Orthorhombic Sn2Mg2S3Se from first principles

Sn2Mg2S3Se was derived from Cd2Zn2S3Se (Pmm2; itself made from CdZnS2 by substitution) by replacing Zn by Mg, then replacing Cd by Sn.

Method
Our DFT code relaxed the cell in HSE06, with our DFT code's soft PAW datasets, plane waves to 420 eV, Gaussian smearing of 0.02 eV. That geometry also served for G0W0@r2SCAN (VASP).

Computing times, on virtual CPUs of a shared AMD EPYC server
Method | k-points | One run
HSE06 (our DFT code) | 6×6×2 | 2.1 min on 2 CPUs
r2SCAN (our DFT code) | 6×6×2 | 66 s on 1 CPU
r2SCAN+SOC (our DFT code) | 6×6×2 | 93 s on 2 CPUs
HISS+SOC (our DFT code) | 5×5×2 | 4 min on 6 CPUs
G0W0@r2SCAN (VASP) | 4×4×1 | not given
evGW0@r2SCAN (VASP) | 4×4×1 | not given
One run is the wall time to compute the 8-atom cell from scratch, at fixed geometry with those k-points, plus any analysis of its bands, orbitals and charges, which differs between methods. Semilocal runs correct the energies, forces and stresses of HISS+SOC (our DFT code) for a coarse k-mesh, and a single run's time leaves them out.

A machine-learned potential finds that this structure, once disturbed, distorts and gains at least 71 meV per atom. The G0W0@r2SCAN gap is rough, as its basis and k-mesh aren't fully converged. The formation energy's elemental references include the S8 molecule.

Properties
Property | HSE06 | G0W0@r2SCAN
Band gap (eV) | 0.81 | 1.05
Formation energy (eV/atom) | −0.745 | n/a
Volume per atom (Å³) | 28.93 | n/a

In HSE06 the gap is direct. The self-consistent evGW0@r2SCAN in the program VASP gives a band gap of 1.04 eV. PBEsol in our DFT code disagrees on the band gap, giving 0.14 eV. AM05 in the program VASP disagrees on the band gap, giving 0.29 eV. TM in the program VASP has no result, as its relaxation didn't settle in 14 steps.

Stability
At 0 K, HSE06 finds it unstable, with imaginary vibration at the zone centre (down to 87i cm⁻¹).

Structure
The crystal is orthorhombic (Pmm2). Its primitive cell in JSON:
{"lattice_angstrom": [[4.3425, 0.0, 0.0], [0.0, 4.1909, 0.0], [0.0, 0.0, 12.7182]], "species": ["S", "S", "S", "Mg", "Mg", "Se", "Sn", "Sn"], "fractional": [[0.5, 0.0, 0.1468], [0.0, 0.5, 0.3495], [0.0, 0.5, 0.8622], [0.0, 0.0, 0.2465], [0.0, 0.0, 0.7584], [0.5, 0.0, 0.6453], [0.5, 0.5, 0.0025], [0.5, 0.5, 0.4889]]}